Relaxed structures: Cd3B2Sn3C2

In Cd3B2Sn3C2, every Sn atom was replaced by Si or Pb. Each began in the structure of Cd3B2Sn3C2, and the atoms and the lattice relaxed within its symmetry.

Cd3B2Sn3C2 (P-6m2), unstable to distortion according to a learned potential, relaxed in PBE (GPAW):
{"group": "P-6m2", "cell": {"a": 3.86, "c": 14.083}, "sites": [["B", "2g", 0, 0, 0.2261], ["C", "1c", "1/3", "2/3", 0], ["C", "1f", "2/3", "1/3", 0.5], ["Cd", "1a", 0, 0, 0], ["Cd", "2i", "2/3", "1/3", 0.3223], ["Sn", "1b", 0, 0, 0.5], ["Sn", "2h", "1/3", "2/3", 0.1636]]}

Cd3B2Sn3C2 (P-6m2), unstable to distortion according to a learned potential, relaxed in AM05 (VASP):
{"group": "P-6m2", "cell": {"a": 3.825, "c": 13.82}, "sites": [["B", "2g", 0, 0, 0.2281], ["C", "1c", "1/3", "2/3", 0], ["C", "1f", "2/3", "1/3", 0.5], ["Cd", "1a", 0, 0, 0], ["Cd", "2i", "2/3", "1/3", 0.3227], ["Sn", "1b", 0, 0, 0.5], ["Sn", "2h", "1/3", "2/3", 0.1644]]}

Cd3B2Si3C2 (P-6m2), unstable to distortion according to a learned potential, relaxed in PBE (GPAW):
{"group": "P-6m2", "cell": {"a": 3.513, "c": 13.765}, "sites": [["B", "2g", 0, 0, 0.1904], ["C", "1c", "1/3", "2/3", 0], ["C", "1f", "2/3", "1/3", 0.5], ["Cd", "1a", 0, 0, 0], ["Cd", "2i", "2/3", "1/3", 0.3132], ["Si", "1b", 0, 0, 0.5], ["Si", "2h", "1/3", "2/3", 0.1481]]}

Cd3B2Si3C2 (P-6m2), unstable to distortion according to a learned potential, relaxed in AM05 (VASP):
{"group": "P-6m2", "cell": {"a": 3.494, "c": 13.455}, "sites": [["B", "2g", 0, 0, 0.1938], ["C", "1c", "1/3", "2/3", 0], ["C", "1f", "2/3", "1/3", 0.5], ["Cd", "1a", 0, 0, 0], ["Cd", "2i", "2/3", "1/3", 0.3136], ["Si", "1b", 0, 0, 0.5], ["Si", "2h", "1/3", "2/3", 0.1489]]}

Cd3B2Pb3C2 (P-6m2), unstable to distortion according to a learned potential, relaxed in PBE (GPAW):
{"group": "P-6m2", "cell": {"a": 3.958, "c": 14.597}, "sites": [["B", "2g", 0, 0, 0.2547], ["C", "1c", "1/3", "2/3", 0], ["C", "1f", "2/3", "1/3", 0.5], ["Cd", "1a", 0, 0, 0], ["Cd", "2i", "2/3", "1/3", 0.3289], ["Pb", "1b", 0, 0, 0.5], ["Pb", "2h", "1/3", "2/3", 0.1718]]}

Cd3B2Pb3C2 (P-6m2), unstable to distortion according to a learned potential, relaxed in AM05 (VASP):
{"group": "P-6m2", "cell": {"a": 3.916, "c": 14.315}, "sites": [["B", "2g", 0, 0, 0.2547], ["C", "1c", "1/3", "2/3", 0], ["C", "1f", "2/3", "1/3", 0.5], ["Cd", "1a", 0, 0, 0], ["Cd", "2i", "2/3", "1/3", 0.3286], ["Pb", "1b", 0, 0, 0.5], ["Pb", "2h", "1/3", "2/3", 0.172]]}

Cd3B2Pb3C2 (P-6m2), held on the lattice of Cd3B2Sn3C2, relaxed in PBE (GPAW):
{"group": "P-6m2", "cell": {"a": 3.86, "c": 14.08}, "sites": [["B", "2g", 0, 0, 0.253], ["C", "1c", "1/3", "2/3", 0], ["C", "1f", "2/3", "1/3", 0.5], ["Cd", "1a", 0, 0, 0], ["Cd", "2i", "2/3", "1/3", 0.329], ["Pb", "1b", 0, 0, 0.5], ["Pb", "2h", "1/3", "2/3", 0.1716]]}

Cd3B2Pb3C2 (P-6m2), held on the lattice of Cd3B2Sn3C2, relaxed in AM05 (VASP):
{"group": "P-6m2", "cell": {"a": 3.825, "c": 13.822}, "sites": [["B", "2g", 0, 0, 0.2529], ["C", "1c", "1/3", "2/3", 0], ["C", "1f", "2/3", "1/3", 0.5], ["Cd", "1a", 0, 0, 0], ["Cd", "2i", "2/3", "1/3", 0.3286], ["Pb", "1b", 0, 0, 0.5], ["Pb", "2h", "1/3", "2/3", 0.1716]]}
